Relaxed structures: Ag2ZnSiO4

In Ag2ZnSiO4, every Zn atom was replaced by Mg, Co, Cd or Hg. Each began in the structure of Ag2ZnSiO4, and the atoms and the lattice relaxed within its symmetry.

Ag2ZnSiO4 (I-42m), relaxed in N12 (VASP):
{"group": "I-42m", "cell": {"a": 4.33, "c": 10.825}, "sites": [["Ag", "4d", 0, 0.5, 0.25], ["O", "8i", 0.2178, 0.2178, 0.5864], ["Si", "2b", 0, 0, 0.5], ["Zn", "2a", 0, 0, 0]]}

Ag2ZnSiO4 (I-42m), relaxed in AM05 (VASP):
{"group": "I-42m", "cell": {"a": 4.332, "c": 10.875}, "sites": [["Ag", "4d", 0, 0.5, 0.25], ["O", "8i", 0.2196, 0.2196, 0.5878], ["Si", "2b", 0, 0, 0.5], ["Zn", "2a", 0, 0, 0]]}

Ag2ZnSiO4 (I-42m), relaxed in r2SCAN+rVV10 (our DFT code):
{"group": "I-42m", "cell": {"a": 4.302, "c": 10.923}, "sites": [["Ag", "4d", 0, 0.5, 0.25], ["O", "8i", 0.2191, 0.2191, 0.5871], ["Si", "2b", 0, 0, 0.5], ["Zn", "2a", 0, 0, 0]]}

Ag2ZnSiO4 (I-42m), relaxed in HSE06 (our DFT code):
{"group": "I-42m", "cell": {"a": 4.366, "c": 10.887}, "sites": [["Ag", "4d", 0, 0.5, 0.25], ["O", "8i", 0.2177, 0.2177, 0.5864], ["Si", "2b", 0, 0, 0.5], ["Zn", "2a", 0, 0, 0]]}

Ag2ZnSiO4 (I-42m), relaxed in BLYP (SIESTA):
{"group": "I-42m", "cell": {"a": 4.443, "c": 11.216}, "sites": [["Ag", "4d", 0, 0.5, 0.25], ["O", "8i", 0.2179, 0.2179, 0.5863], ["Si", "2b", 0, 0, 0.5], ["Zn", "2a", 0, 0, 0]]}

Ag2MgSiO4 (I-42m), relaxed in PBEsol (our DFT code):
{"group": "I-42m", "cell": {"a": 4.382, "c": 10.64}, "sites": [["Ag", "4d", 0, 0.5, 0.25], ["Mg", "2a", 0, 0, 0], ["O", "8i", 0.2196, 0.2196, 0.5869], ["Si", "2b", 0, 0, 0.5]]}

Ag2MgSiO4 (I-42m), relaxed in N12 (VASP):
{"group": "I-42m", "cell": {"a": 4.354, "c": 10.674}, "sites": [["Ag", "4d", 0, 0.5, 0.25], ["Mg", "2a", 0, 0, 0], ["O", "8i", 0.2194, 0.2194, 0.585], ["Si", "2b", 0, 0, 0.5]]}

Ag2MgSiO4 (I-42m), relaxed in r2SCAN+rVV10 (our DFT code):
{"group": "I-42m", "cell": {"a": 4.351, "c": 10.754}, "sites": [["Ag", "4d", 0, 0.5, 0.25], ["Mg", "2a", 0, 0, 0], ["O", "8i", 0.2195, 0.2195, 0.586], ["Si", "2b", 0, 0, 0.5]]}

Ag2MgSiO4 (I-42m), relaxed in HSE06 (our DFT code):
{"group": "I-42m", "cell": {"a": 4.399, "c": 10.742}, "sites": [["Ag", "4d", 0, 0.5, 0.25], ["Mg", "2a", 0, 0, 0], ["O", "8i", 0.2184, 0.2184, 0.5854], ["Si", "2b", 0, 0, 0.5]]}

Ag2CoSiO4 (I-42m), spin-polarized, relaxed in PBEsol (our DFT code):
{"group": "I-42m", "cell": {"a": 4.311, "c": 10.844}, "sites": [["Ag", "4d", 0, 0.5, 0.25], ["Co", "2a", 0, 0, 0], ["O", "8i", 0.2218, 0.2218, 0.587], ["Si", "2b", 0, 0, 0.5]]}

Ag2CoSiO4 (I-42m), spin-polarized, relaxed in N12 (VASP):
{"group": "I-42m", "cell": {"a": 4.324, "c": 10.774}, "sites": [["Ag", "4d", 0, 0.5, 0.25], ["Co", "2a", 0, 0, 0], ["O", "8i", 0.2188, 0.2188, 0.5863], ["Si", "2b", 0, 0, 0.5]]}

Ag2CoSiO4 (I-42m), spin-polarized, relaxed in r2SCAN+rVV10 (our DFT code):
{"group": "I-42m", "cell": {"a": 4.327, "c": 10.834}, "sites": [["Ag", "4d", 0, 0.5, 0.25], ["Co", "2a", 0, 0, 0], ["O", "8i", 0.2188, 0.2188, 0.5869], ["Si", "2b", 0, 0, 0.5]]}

Ag2CoSiO4 (I-42m), spin-polarized, relaxed in HSE06 (our DFT code):
{"group": "I-42m", "cell": {"a": 4.391, "c": 10.808}, "sites": [["Ag", "4d", 0, 0.5, 0.25], ["Co", "2a", 0, 0, 0], ["O", "8i", 0.217, 0.217, 0.5863], ["Si", "2b", 0, 0, 0.5]]}

Ag2CdSiO4 (I-42m), relaxed in PBEsol (our DFT code):
{"group": "I-42m", "cell": {"a": 4.635, "c": 10.373}, "sites": [["Ag", "4d", 0, 0.5, 0.25], ["Cd", "2a", 0, 0, 0], ["O", "8i", 0.2032, 0.2032, 0.5933], ["Si", "2b", 0, 0, 0.5]]}

Ag2CdSiO4 (I-42m), relaxed in N12 (VASP):
{"group": "I-42m", "cell": {"a": 4.647, "c": 10.374}, "sites": [["Ag", "4d", 0, 0.5, 0.25], ["Cd", "2a", 0, 0, 0], ["O", "8i", 0.201, 0.201, 0.5917], ["Si", "2b", 0, 0, 0.5]]}

Ag2CdSiO4 (I-42m), relaxed in r2SCAN+rVV10 (our DFT code):
{"group": "I-42m", "cell": {"a": 4.624, "c": 10.437}, "sites": [["Ag", "4d", 0, 0.5, 0.25], ["Cd", "2a", 0, 0, 0], ["O", "8i", 0.2021, 0.2021, 0.5923], ["Si", "2b", 0, 0, 0.5]]}

Ag2CdSiO4 (I-42m), relaxed in HSE06 (our DFT code):
{"group": "I-42m", "cell": {"a": 4.665, "c": 10.499}, "sites": [["Ag", "4d", 0, 0.5, 0.25], ["Cd", "2a", 0, 0, 0], ["O", "8i", 0.2017, 0.2017, 0.5912], ["Si", "2b", 0, 0, 0.5]]}

Ag2HgSiO4 (I-42m), unstable to distortion according to a learned potential, relaxed in PBEsol (our DFT code):
{"group": "I-42m", "cell": {"a": 4.714, "c": 10.273}, "sites": [["Ag", "4d", 0, 0.5, 0.25], ["Hg", "2a", 0, 0, 0], ["O", "8i", 0.1981, 0.1981, 0.5958], ["Si", "2b", 0, 0, 0.5]]}

Ag2HgSiO4 (I-42m), unstable to distortion according to a learned potential, relaxed in N12 (VASP):
{"group": "I-42m", "cell": {"a": 4.731, "c": 10.279}, "sites": [["Ag", "4d", 0, 0.5, 0.25], ["Hg", "2a", 0, 0, 0], ["O", "8i", 0.1956, 0.1956, 0.5942], ["Si", "2b", 0, 0, 0.5]]}

Ag2HgSiO4 (I-42m), unstable to distortion according to a learned potential, relaxed in AM05 (VASP):
{"group": "I-42m", "cell": {"a": 4.736, "c": 10.293}, "sites": [["Ag", "4d", 0, 0.5, 0.25], ["Hg", "2a", 0, 0, 0], ["O", "8i", 0.1976, 0.1976, 0.5958], ["Si", "2b", 0, 0, 0.5]]}

Ag2HgSiO4 (I-42m), unstable to distortion according to a learned potential, relaxed in r2SCAN+rVV10 (our DFT code):
{"group": "I-42m", "cell": {"a": 4.699, "c": 10.351}, "sites": [["Ag", "4d", 0, 0.5, 0.25], ["Hg", "2a", 0, 0, 0], ["O", "8i", 0.1972, 0.1972, 0.5946], ["Si", "2b", 0, 0, 0.5]]}

Ag2HgSiO4 (I-42m), unstable to distortion according to a learned potential, relaxed in HSE06 (our DFT code):
{"group": "I-42m", "cell": {"a": 4.728, "c": 10.46}, "sites": [["Ag", "4d", 0, 0.5, 0.25], ["Hg", "2a", 0, 0, 0], ["O", "8i", 0.1975, 0.1975, 0.5928], ["Si", "2b", 0, 0, 0.5]]}

Ag2HgSiO4 (I-42m), unstable to distortion according to a learned potential, relaxed in BLYP (SIESTA):
{"group": "I-42m", "cell": {"a": 4.861, "c": 10.651}, "sites": [["Ag", "4d", 0, 0.5, 0.25], ["Hg", "2a", 0, 0, 0], ["O", "8i", 0.1957, 0.1957, 0.5942], ["Si", "2b", 0, 0, 0.5]]}

Ag2CdSiO4 (I-42m), held on the lattice of Ag2ZnSiO4, relaxed in r2SCAN (our DFT code):
{"group": "I-42m", "cell": {"a": 4.324, "c": 10.947}, "sites": [["Ag", "4d", 0, 0.5, 0.25], ["Cd", "2a", 0, 0, 0], ["O", "8i", 0.2034, 0.2034, 0.5946], ["Si", "2b", 0, 0, 0.5]]}

Ag2CdSiO4 (I-42m), held on the lattice of Ag2ZnSiO4, relaxed in PBEsol (our DFT code):
{"group": "I-42m", "cell": {"a": 4.313, "c": 10.876}, "sites": [["Ag", "4d", 0, 0.5, 0.25], ["Cd", "2a", 0, 0, 0], ["O", "8i", 0.2046, 0.2046, 0.596], ["Si", "2b", 0, 0, 0.5]]}

Ag2CdSiO4 (I-42m), held on the lattice of Ag2ZnSiO4, relaxed in N12 (VASP):
{"group": "I-42m", "cell": {"a": 4.33, "c": 10.826}, "sites": [["Ag", "4d", 0, 0.5, 0.25], ["Cd", "2a", 0, 0, 0], ["O", "8i", 0.2026, 0.2026, 0.5945], ["Si", "2b", 0, 0, 0.5]]}

Ag2CdSiO4 (I-42m), held on the lattice of Ag2ZnSiO4, relaxed in r2SCAN+rVV10 (our DFT code):
{"group": "I-42m", "cell": {"a": 4.302, "c": 10.923}, "sites": [["Ag", "4d", 0, 0.5, 0.25], ["Cd", "2a", 0, 0, 0], ["O", "8i", 0.2036, 0.2036, 0.595], ["Si", "2b", 0, 0, 0.5]]}

Ag2CdSiO4 (I-42m), held on the lattice of Ag2ZnSiO4, relaxed in HSE06 (our DFT code):
{"group": "I-42m", "cell": {"a": 4.366, "c": 10.887}, "sites": [["Ag", "4d", 0, 0.5, 0.25], ["Cd", "2a", 0, 0, 0], ["O", "8i", 0.2033, 0.2033, 0.5939], ["Si", "2b", 0, 0, 0.5]]}
